Relaxed structures: MnFe2Co

Films of MnFe2Co with (110) faces were cut to different thicknesses. Each has the bulk's composition, and bare surfaces. The in-plane lattice was held at the bulk's, and all atoms relaxed.

The (110) surface of MnFe2Co (P4mm), 3.9 Å film, spin-polarized, relaxed in PBEsol (VASP):
8
Lattice="5.6092 0 0 0 3.9371 0 0 0 14.9696" pbc="T T F"
Mn 2.722 0 6.201
Fe 0.079 0 6.379
Co 1.366 1.969 6.659
Fe 4.247 1.969 6.739
Fe 4.247 0 8.23
Co 1.366 0 8.31
Fe 0.079 1.969 8.59
Mn 2.722 1.969 8.768

The (110) surface of MnFe2Co (P4mm), 5.9 Å film, spin-polarized, relaxed in PBEsol (VASP):
12
Lattice="5.6092 0 0 0 3.9371 0 0 0 16.9391" pbc="T T F"
Mn 2.765 0 6.398
Fe 0.014 0 6.537
Fe 4.236 1.969 6.53
Co 1.397 1.969 6.626
Co 1.406 0 8.47
Fe 4.184 0 8.47
Mn 2.843 1.969 8.47
Fe 5.593 1.969 8.47
Co 1.397 1.969 10.313
Fe 0.014 0 10.402
Fe 4.236 1.969 10.409
Mn 2.765 0 10.541

The (110) surface of MnFe2Co (P4mm), 7.9 Å film, spin-polarized, relaxed in PBEsol (VASP):
16
Lattice="5.6092 0 0 0 3.9371 0 0 0 18.9087" pbc="T T F"
Fe 0.002 0 6.536
Mn 2.78 0 6.45
Fe 4.231 1.969 6.544
Co 1.388 1.969 6.622
Co 1.403 0 8.487
Fe 4.196 0 8.473
Mn 2.834 1.969 8.46
Fe 5.602 1.969 8.479
Mn 2.834 0 10.449
Fe 5.602 0 10.429
Co 1.403 1.969 10.421
Fe 4.196 1.969 10.436
Co 1.388 0 12.287
Fe 4.231 0 12.364
Fe 0.002 1.969 12.373
Mn 2.78 1.969 12.458
